Crystal record: PdIr3GeSi (Pmma)

PdIr3GeSi was modelled from PdNi3GeSi (Pmma; itself made from Ni2Si by substitution) by replacing Ni by Ir.

Structure relaxed by PBE in the program GPAW. Relaxed separately: the machine-learned potential MACE-MPA-0.

Computing times, on virtual CPUs of a shared server
Method | k-points | One run
PBE (GPAW) | 7×9×4 | 8.6 min on 8 CPUs
MACE-MPA-0 | n/a | under 1 s on 1 CPU
One run is the wall time to compute the 12-atom cell from scratch, at fixed geometry with those k-points, plus any analysis of its bands, orbitals and charges, which differs between methods.

A machine-learned potential finds that this structure, once disturbed, distorts and gains at least 119 meV per atom. The density of states is a broadened average over interpolated bands, and can be 20% or more from the value at the Fermi level itself.

Formation energy (eV/atom): PBE gives −0.187, MACE-MPA-0 gives −0.213
Volume per atom (Å³): PBE gives 14.56, MACE-MPA-0 gives 14.51
Bulk modulus (GPa): MACE-MPA-0 gives 241
Density of states within 0.4 eV of E_F (states/eV per atom): PBE gives 0.57

It has no band gap in PBE, and the states at the Fermi level are mainly Ir d.

At 0 K, MACE-MPA-0 finds it unstable, with imaginary vibration at the zone centre (down to 91i cm⁻¹).

The crystal is orthorhombic (Pmma). Its primitive cell in JSON:
{"lattice_angstrom": [[5.494, 0.0, 0.0], [0.0, 3.8948, 0.0], [0.0, 0.0, 8.1668]], "species": ["Si", "Si", "Ir", "Ir", "Ir", "Ir", "Ir", "Ir", "Ge", "Ge", "Pd", "Pd"], "fractional": [[0.75, 0.0, 0.1155], [0.25, 0.0, 0.8845], [0.25, 0.0, 0.186], [0.5, 0.5, 0.0], [0.0, 0.5, 0.0], [0.75, 0.0, 0.814], [0.5, 0.0, 0.5], [0.0, 0.0, 0.5], [0.25, 0.5, 0.3732], [0.75, 0.5, 0.6268], [0.75, 0.5, 0.2983], [0.25, 0.5, 0.7017]]}